Monoclinic Co2Ni5Al7 from first principles

The starting structure is that of NiAl (Pm-3m), with 2/7 of the Ni replaced by Co in one ordered arrangement.

Structure relaxed by LDA in the program VASP. Relaxed separately: the machine-learned potential MACE-MPA-0.

Computing times, on virtual CPUs of a shared server
Method | k-points | One run
LDA (VASP) | 6×12×4 | 3.1 min on 6 CPUs
MACE-MPA-0 | n/a | under 1 s on 1 CPU
One run is the wall time to compute the 14-atom cell from scratch, at fixed geometry with those k-points, plus any analysis of its bands, orbitals and charges, which differs between methods.

The density of states is a broadened average over interpolated bands, and can be 20% or more from the value at the Fermi level itself. The properties listed below are for a state with no moment on Co or Ni. The k-mesh alone can make changes of about 3% in the density of states, so its trend here is hardly resolved.

The crystal is monoclinic (P2/m). Its primitive cell in POSCAR format:
Co2Ni5Al7
1.0
-0.918 6.2754 0
0 0 2.8004
9.0009 0.0001 0
Al Co Ni
7 2 5
Direct
0.7102 0.5 0.0707
0.2898 0.5 0.9293
0.855 0.5 0.7862
0.4295 0.5 0.6449
0 0.5 0.5
0.5705 0.5 0.3551
0.145 0.5 0.2138
0.5733 0 0.8579
0.4267 0 0.1421
0 0 0
0.1426 0 0.7157
0.7135 0 0.572
0.2865 0 0.428
0.8574 0 0.2843

At 0 K, MACE-MPA-0 finds no imaginary vibration in a supercell of 28 atoms.

Formation energy (eV/atom): LDA gives −0.696, MACE-MPA-0 gives −0.640
Volume per atom (Å³): LDA gives 11.30, MACE-MPA-0 gives 11.89
Bulk modulus (GPa): MACE-MPA-0 gives 175
Density of states within 0.4 eV of E_F (states/eV per atom): LDA gives 0.49

It has no band gap in LDA, and the states at the Fermi level are mainly Ni d and Co d.